Relaxed structures: CrNi3

Films of CrNi3 with (11-20) faces were cut to different thicknesses. Each has the bulk's composition, and bare surfaces. The in-plane lattice was held at the bulk's, and all atoms relaxed.

The (11-20) surface of CrNi3 (P-6m2), 3.7 Å film, spin-polarized, relaxed in PBEsol:
12
Lattice="8.0039 0 0 0 4.2722 0 0 0 15.4665" pbc="T T F"
Ni 2.02 0.702 6.581
Ni 5.984 0.702 6.581
Ni 4.002 3.591 6.592
Cr 0 3.602 6.724
Cr 0 1.348 7.733
Ni 4.002 1.479 7.733
Ni 2.013 2.806 7.733
Ni 5.991 2.806 7.733
Cr 0 3.602 8.743
Ni 2.02 0.702 8.886
Ni 5.984 0.702 8.886
Ni 4.002 3.591 8.875

The (11-20) surface of CrNi3 (P-6m2), 4.9 Å film, spin-polarized, relaxed in PBEsol (doubtful):
16
Lattice="8.0039 0 0 0 4.2722 0 0 0 16.6998" pbc="T T F"
Cr 0 3.533 6.521
Ni 1.978 0.717 6.596
Ni 6.026 0.717 6.596
Ni 4.002 3.585 6.613
Cr 0 1.383 7.705
Ni 4.002 1.466 7.72
Ni 1.978 2.844 7.698
Ni 6.025 2.844 7.698
Ni 1.978 0.708 9.001
Ni 6.025 0.708 9.001
Cr 0 3.519 8.995
Ni 4.002 3.602 8.98
Ni 4.002 1.448 10.087
Ni 1.978 2.853 10.104
Ni 6.026 2.853 10.104
Cr 0 1.397 10.179

The (11-20) surface of CrNi3 (P-6m2), 6.2 Å film, spin-polarized, relaxed in PBEsol (doubtful):
20
Lattice="8.0039 0 0 0 4.2722 0 0 0 17.9331" pbc="T T F"
Cr 0 3.492 6.416
Ni 1.988 0.729 6.585
Ni 6.016 0.729 6.585
Ni 4.002 3.587 6.627
Cr 0 1.354 7.645
Ni 4.002 1.463 7.726
Ni 1.961 2.86 7.702
Ni 6.043 2.86 7.702
Ni 1.958 0.735 8.967
Ni 6.046 0.735 8.967
Cr 0 3.527 8.967
Ni 4.002 3.576 8.967
Ni 4.002 1.463 10.207
Ni 1.961 2.86 10.231
Ni 6.043 2.86 10.231
Cr 0 1.354 10.288
Ni 1.988 0.729 11.348
Ni 6.016 0.729 11.348
Ni 4.002 3.587 11.306
Cr 0 3.492 11.517

The (11-20) surface of CrNi3 (P-6m2), 7.4 Å film, spin-polarized, relaxed in PBEsol (doubtful):
24
Lattice="8.0039 0 0 0 4.2722 0 0 0 19.1664" pbc="T T F"
Cr 0 3.482 6.429
Ni 1.994 0.724 6.582
Ni 6.01 0.724 6.582
Ni 4.002 3.585 6.625
Cr 0 1.352 7.634
Ni 4.002 1.466 7.745
Ni 1.96 2.853 7.708
Ni 6.044 2.853 7.708
Ni 1.962 0.73 8.974
Ni 6.042 0.73 8.974
Cr 0 3.552 8.952
Ni 4.002 3.581 8.972
Cr 0 1.416 10.215
Ni 4.002 1.445 10.194
Ni 1.962 2.866 10.192
Ni 6.042 2.866 10.192
Ni 4.002 3.602 11.421
Ni 1.96 0.716 11.459
Ni 6.044 0.716 11.459
Cr 0 3.488 11.532
Ni 4.002 1.449 12.541
Ni 1.994 2.86 12.585
Ni 6.01 2.86 12.585
Cr 0 1.346 12.737
